Crystal record: MnFe2Ni (C2/m)

The starting structure is that of Fe (Fm-3m), with 1/4 of the Fe replaced by Mn and 1/4 of the Fe replaced by Ni in one ordered arrangement.

VASP relaxed the cell in PBEsol, with PBE PAW potentials (Mn_pv, Fe, Ni), a 500 eV cutoff, Gaussian smearing of 0.1 eV. A copy was also relaxed with the machine-learned potential PET-OMat-S.

Computing times, on virtual CPUs of a shared server
Method | k-points | One run
PBEsol (VASP) | 16×16×9 | 3.4 min on 12 CPUs
PET-OMat-S | n/a | under 1 s on 1 CPU
One run is the wall time to compute the 4-atom cell from scratch, at fixed geometry with those k-points, plus any analysis of its bands, orbitals and charges, which differs between methods.

The formation energy's elemental references include antiferromagnetic fcc Mn. The spins were started parallel, and another order may lie lower. The k-mesh alone can make changes of about 3% in the density of states, so its trend here is hardly resolved.

Monoclinic, C2/m (No. 12), with a = 8.159 Å, b = 2.429 Å, c = 4.245 Å, β = 99.8°
Mn 2d (0, 1/2, 1/2)
Fe 4i (0.249, 0, 0.747)
Ni 2a (0, 0, 0)

Formation energy (eV/atom): PET-OMat-S gives 0.040
Volume per atom (Å³): PET-OMat-S gives 11.25
Bulk modulus (GPa): PET-OMat-S gives 74

The force field MEAM disagrees on the bulk modulus, giving 160 GPa.

At 0 K, PET-OMat-S finds no imaginary vibration in a supercell of 32 atoms. In PBEsol it is unstable against its elements.